GdEu2Ni7B2 (P63/mmc)

The starting structure is that of Gd3Ni7B2 (Cmcm), with the Gd on one of its sites replaced by Eu.

Method
VASP relaxed the atoms and the lattice in PBE+U, with PBE PAW potentials (B, Ni_pv, Eu, Gd), a 520 eV cutoff, Gaussian smearing of 0.1 eV, U = 6 eV on Eu f, U = 6 eV on Gd f and 6×6×2 k-points along the computed cell's own vectors. The spins are collinear and spin–orbit coupling is left out, so no moment has an orbital part. An atom's moment is the part within a sphere round it, so the atoms' moments needn't add up to the cell's. In a test, a search of spin orders like the one below ended with antiparallel spins for three in four known antiferromagnets, and with parallel ones for seven in eight ferromagnets.

Computing times, on virtual CPUs of a shared server
Method | k-points | Work | Runs | Total CPU time
PBE+U (VASP) | 6×6×2 | 1 cell of 24 atoms, relaxed | 4 | 33 h
A total includes any relaxation, mostly from another method's geometry, and further runs for band edges, spin states, other properties or references, whose cells and meshes can differ.

The PBE+U formation energy is against the pure elements, each relaxed by the same method, and has no fitted corrections. In a test on known compounds, such values lay typically 0.05 eV per atom from measured enthalpies, and over 0.18 in one case of ten. It doesn't show whether the crystal is stable against other compounds.

Structure
The crystal is hexagonal, P63/mmc (No. 194), with a = 5.151 Å, c = 14.628 Å. These and the sites are of the conventional cell, and the computed one has 24 atoms.

Element | Site | Position | Spin moment in PBE+U (μB)
B | 2d | 2/3, 1/3, 1/4 | −0.01
B | 2b | 0, 0, 1/4 | 0.00
Ni | 12k | 0.3279, 0.1640, 0.1547 | −0.03
Ni | 2a | 0, 0, 0 | −0.12
Eu | 4f | 1/3, 2/3, 0.0308 | 6.76
Gd | 2c | 1/3, 2/3, 1/4 | 6.94

Results
Net spin moment of the 24-atom cell: PBE+U gives 42.92 μB
Formation energy: PBE+U gives −0.334 eV/atom
Volume: PBE+U gives 14.00 Å³ per atom

In PBE+U the state given has parallel spins, and no gap or one of under 0.1 eV. Its spins started with sizes of 1.5 μB on Ni, 7 μB on Eu and 7 μB on Gd. The crystal was first relaxed from a start with the spin of Eu and Gd opposed to those of the 3d metals, and two other patterns of signs were then tried at that geometry. The first state is the one given. The nearest other had antiparallel spins that cancel, and lay 26 meV per atom of Eu or Gd above it. An order that wasn't tried may lie lower. The relaxation kept the symmetry of the atoms and their starting spins. Any distortions of under 0.02 Å were then averaged out. The crystal started in the space group Cmcm and ended in P63/mmc.